Relaxed structures: BaAuZn2Ge

In BaAuZn2Ge, one Au atom in 5 was replaced by Ag, Cd or In. All runs used one cell of 25 atoms, in which the atoms and the lattice relaxed.

BaAuZn2Ge (I4mm), relaxed in BEEF-vdW (VASP):
{"group": "I4mm", "cell": {"a": 4.521, "c": 11.414}, "sites": [["Au", "2a", 0, 0, 0.6221], ["Ba", "2a", 0, 0, 0.9995], ["Ge", "2a", 0, 0, 0.3801], ["Zn", "4b", 0, 0.5, 0.2564]]}

BaAuZn2Ge (I4mm), relaxed in r2SCAN+SOC (our DFT code):
{"group": "I4mm", "cell": {"a": 4.448, "c": 11.072}, "sites": [["Au", "2a", 0, 0, 0.6251], ["Ba", "2a", 0, 0, 0], ["Ge", "2a", 0, 0, 0.3794], ["Zn", "4b", 0, 0.5, 0.255]]}

Ag substituting for Au in BaAuZn2Ge (I4mm), 1 in 5, relaxed in r2SCAN (our DFT code):
{"group": "I4", "cell": {"a": 9.941, "c": 11.16}, "sites": [["Ag", "2a", 0, 0, 0.5735], ["Au", "8c", 0.1, 0.2999, 0.0758], ["Ba", "2a", 0, 0, 0.2007], ["Ba", "8c", 0.0998, 0.3004, 0.6996], ["Ge", "2a", 0, 0, 0.8233], ["Ge", "8c", 0.1002, 0.2998, 0.3214], ["Zn", "4b", 0, 0.5, 0.4443], ["Zn", "8c", 0.0995, 0.7999, 0.9453], ["Zn", "8c", 0.1014, 0.797, 0.4433]]}

Ag substituting for Au in BaAuZn2Ge (I4mm), 1 in 5, relaxed in PBEsol (our DFT code):
{"group": "I4", "cell": {"a": 9.882, "c": 10.93}, "sites": [["Ag", "2a", 0, 0, 0.5746], ["Au", "8c", 0.1, 0.2999, 0.0767], ["Ba", "2a", 0, 0, 0.2015], ["Ba", "8c", 0.0999, 0.3004, 0.7007], ["Ge", "2a", 0, 0, 0.8205], ["Ge", "8c", 0.1004, 0.2999, 0.3193], ["Zn", "4b", 0, 0.5, 0.4445], ["Zn", "8c", 0.0995, 0.8002, 0.9452], ["Zn", "8c", 0.101, 0.7977, 0.4436]]}

Ag substituting for Au in BaAuZn2Ge (I4mm), 1 in 5, relaxed in BEEF-vdW (VASP):
{"group": "I4", "cell": {"a": 10.119, "c": 11.422}, "sites": [["Ag", "2a", 0, 0, 0.5766], ["Au", "8c", 0.1001, 0.2996, 0.0782], ["Ba", "2a", 0, 0, 0.2016], ["Ba", "8c", 0.1004, 0.301, 0.7005], ["Ge", "2a", 0, 0, 0.8198], ["Ge", "8c", 0.1006, 0.3001, 0.3198], ["Zn", "4b", 0, 0.5, 0.4435], ["Zn", "8c", 0.0991, 0.8007, 0.944], ["Zn", "8c", 0.1008, 0.7977, 0.4431]]}

Ag substituting for Au in BaAuZn2Ge (I4mm), 1 in 5, relaxed in r2SCAN+SOC (our DFT code):
{"group": "I4", "cell": {"a": 9.946, "c": 11.109}, "sites": [["Ag", "2a", 0, 0, 0.5721], ["Au", "8c", 0.0998, 0.3001, 0.0758], ["Ba", "2a", 0, 0, 0.2008], ["Ba", "8c", 0.0995, 0.3, 0.7], ["Ge", "2a", 0, 0, 0.8239], ["Ge", "8c", 0.0999, 0.2997, 0.3202], ["Zn", "4b", 0, 0.5, 0.4449], ["Zn", "8c", 0.0997, 0.7994, 0.9462], ["Zn", "8c", 0.1022, 0.7958, 0.443]]}

Ag substituting for Au in BaAuZn2Ge (I4mm), 1 in 5, relaxed in HSE06 (our DFT code):
{"group": "I4", "cell": {"a": 9.972, "c": 11.293}, "sites": [["Ag", "2a", 0, 0, 0.5758], ["Au", "8c", 0.0999, 0.2999, 0.0788], ["Ba", "2a", 0, 0, 0.2017], ["Ba", "8c", 0.0995, 0.3002, 0.7004], ["Ge", "2a", 0, 0, 0.8222], ["Ge", "8c", 0.1001, 0.2997, 0.3187], ["Zn", "4b", 0, 0.5, 0.4438], ["Zn", "8c", 0.0995, 0.7993, 0.9453], ["Zn", "8c", 0.1022, 0.7956, 0.442]]}

Cd substituting for Au in BaAuZn2Ge (I4mm), 1 in 5, relaxed in r2SCAN (our DFT code):
{"group": "I4", "cell": {"a": 9.945, "c": 11.257}, "sites": [["Au", "8c", 0.0989, 0.2999, 0.0766], ["Ba", "2a", 0, 0, 0.1998], ["Ba", "8c", 0.1001, 0.3018, 0.7005], ["Cd", "2a", 0, 0, 0.5713], ["Ge", "2a", 0, 0, 0.8272], ["Ge", "8c", 0.0994, 0.2993, 0.3204], ["Zn", "4b", 0, 0.5, 0.4447], ["Zn", "8c", 0.1008, 0.798, 0.9455], ["Zn", "8c", 0.1047, 0.7915, 0.442]]}

Cd substituting for Au in BaAuZn2Ge (I4mm), 1 in 5, relaxed in PBEsol (our DFT code):
{"group": "I4", "cell": {"a": 9.886, "c": 11.026}, "sites": [["Au", "8c", 0.0989, 0.2998, 0.0778], ["Ba", "2a", 0, 0, 0.2009], ["Ba", "8c", 0.1, 0.3017, 0.7013], ["Cd", "2a", 0, 0, 0.5716], ["Ge", "2a", 0, 0, 0.8248], ["Ge", "8c", 0.0996, 0.2994, 0.3183], ["Zn", "4b", 0, 0.5, 0.445], ["Zn", "8c", 0.1008, 0.7983, 0.9458], ["Zn", "8c", 0.1044, 0.7918, 0.4418]]}

Cd substituting for Au in BaAuZn2Ge (I4mm), 1 in 5, relaxed in BEEF-vdW (VASP):
{"group": "I4", "cell": {"a": 10.115, "c": 11.552}, "sites": [["Au", "8c", 0.0993, 0.2994, 0.0794], ["Ba", "2a", 0, 0, 0.2013], ["Ba", "8c", 0.1005, 0.3026, 0.701], ["Cd", "2a", 0, 0, 0.574], ["Ge", "2a", 0, 0, 0.8238], ["Ge", "8c", 0.0999, 0.2997, 0.3191], ["Zn", "4b", 0, 0.5, 0.444], ["Zn", "8c", 0.1001, 0.7988, 0.9443], ["Zn", "8c", 0.1042, 0.7917, 0.4413]]}

Cd substituting for Au in BaAuZn2Ge (I4mm), 1 in 5, relaxed in r2SCAN+SOC (our DFT code):
{"group": "I4", "cell": {"a": 9.957, "c": 11.187}, "sites": [["Au", "8c", 0.0988, 0.3001, 0.0767], ["Ba", "2a", 0, 0, 0.2], ["Ba", "8c", 0.0998, 0.3015, 0.7006], ["Cd", "2a", 0, 0, 0.5701], ["Ge", "2a", 0, 0, 0.8274], ["Ge", "8c", 0.0992, 0.2992, 0.3194], ["Zn", "4b", 0, 0.5, 0.4453], ["Zn", "8c", 0.1009, 0.7978, 0.9465], ["Zn", "8c", 0.1053, 0.7905, 0.4418]]}

Cd substituting for Au in BaAuZn2Ge (I4mm), 1 in 5, relaxed in HSE06 (our DFT code):
{"group": "I4", "cell": {"a": 9.958, "c": 11.426}, "sites": [["Au", "8c", 0.0995, 0.3002, 0.0797], ["Ba", "2a", 0, 0, 0.2006], ["Ba", "8c", 0.1002, 0.3022, 0.7014], ["Cd", "2a", 0, 0, 0.5748], ["Ge", "2a", 0, 0, 0.8253], ["Ge", "8c", 0.0994, 0.2992, 0.3179], ["Zn", "4b", 0, 0.5, 0.4439], ["Zn", "8c", 0.1005, 0.7975, 0.9448], ["Zn", "8c", 0.1049, 0.791, 0.4409]]}

In substituting for Au in BaAuZn2Ge (I4mm), 1 in 5, relaxed in r2SCAN (our DFT code):
{"group": "I4", "cell": {"a": 9.966, "c": 11.257}, "sites": [["Au", "8c", 0.0984, 0.2995, 0.0761], ["Ba", "2a", 0, 0, 0.2003], ["Ba", "8c", 0.1011, 0.303, 0.701], ["Ge", "2a", 0, 0, 0.8272], ["Ge", "8c", 0.0993, 0.2998, 0.32], ["In", "2a", 0, 0, 0.5719], ["Zn", "4b", 0, 0.5, 0.4452], ["Zn", "8c", 0.1019, 0.7973, 0.945], ["Zn", "8c", 0.1049, 0.7911, 0.4423]]}

In substituting for Au in BaAuZn2Ge (I4mm), 1 in 5, relaxed in PBEsol (our DFT code):
{"group": "I4", "cell": {"a": 9.903, "c": 11.039}, "sites": [["Au", "8c", 0.0984, 0.2997, 0.0774], ["Ba", "2a", 0, 0, 0.2001], ["Ba", "8c", 0.1006, 0.3025, 0.7018], ["Ge", "2a", 0, 0, 0.8269], ["Ge", "8c", 0.099, 0.2995, 0.3176], ["In", "2a", 0, 0, 0.5719], ["Zn", "4b", 0, 0.5, 0.4454], ["Zn", "8c", 0.1022, 0.7966, 0.9458], ["Zn", "8c", 0.105, 0.7911, 0.4418]]}

In substituting for Au in BaAuZn2Ge (I4mm), 1 in 5, relaxed in BEEF-vdW (VASP):
{"group": "I4", "cell": {"a": 10.148, "c": 11.506}, "sites": [["Au", "8c", 0.099, 0.2995, 0.0784], ["Ba", "2a", 0, 0, 0.2009], ["Ba", "8c", 0.1011, 0.3034, 0.7017], ["Ge", "2a", 0, 0, 0.8253], ["Ge", "8c", 0.0994, 0.2998, 0.3185], ["In", "2a", 0, 0, 0.5742], ["Zn", "4b", 0, 0.5, 0.4447], ["Zn", "8c", 0.1017, 0.797, 0.9441], ["Zn", "8c", 0.1041, 0.792, 0.4418]]}

In substituting for Au in BaAuZn2Ge (I4mm), 1 in 5, relaxed in r2SCAN+SOC (our DFT code):
{"group": "I4", "cell": {"a": 9.969, "c": 11.202}, "sites": [["Au", "8c", 0.0983, 0.2996, 0.0763], ["Ba", "2a", 0, 0, 0.2002], ["Ba", "8c", 0.1009, 0.3027, 0.701], ["Ge", "2a", 0, 0, 0.827], ["Ge", "8c", 0.0992, 0.2997, 0.3191], ["In", "2a", 0, 0, 0.5714], ["Zn", "4b", 0, 0.5, 0.4456], ["Zn", "8c", 0.102, 0.7972, 0.9457], ["Zn", "8c", 0.1053, 0.7904, 0.4423]]}

In substituting for Au in BaAuZn2Ge (I4mm), 1 in 5, relaxed in HSE06 (our DFT code):
{"group": "I4", "cell": {"a": 9.987, "c": 11.39}, "sites": [["Au", "8c", 0.0987, 0.2995, 0.0793], ["Ba", "2a", 0, 0, 0.2016], ["Ba", "8c", 0.1011, 0.303, 0.7016], ["Ge", "2a", 0, 0, 0.8241], ["Ge", "8c", 0.0994, 0.2997, 0.3178], ["In", "2a", 0, 0, 0.5744], ["Zn", "4b", 0, 0.5, 0.4446], ["Zn", "8c", 0.1014, 0.7975, 0.9441], ["Zn", "8c", 0.1047, 0.7909, 0.4417]]}
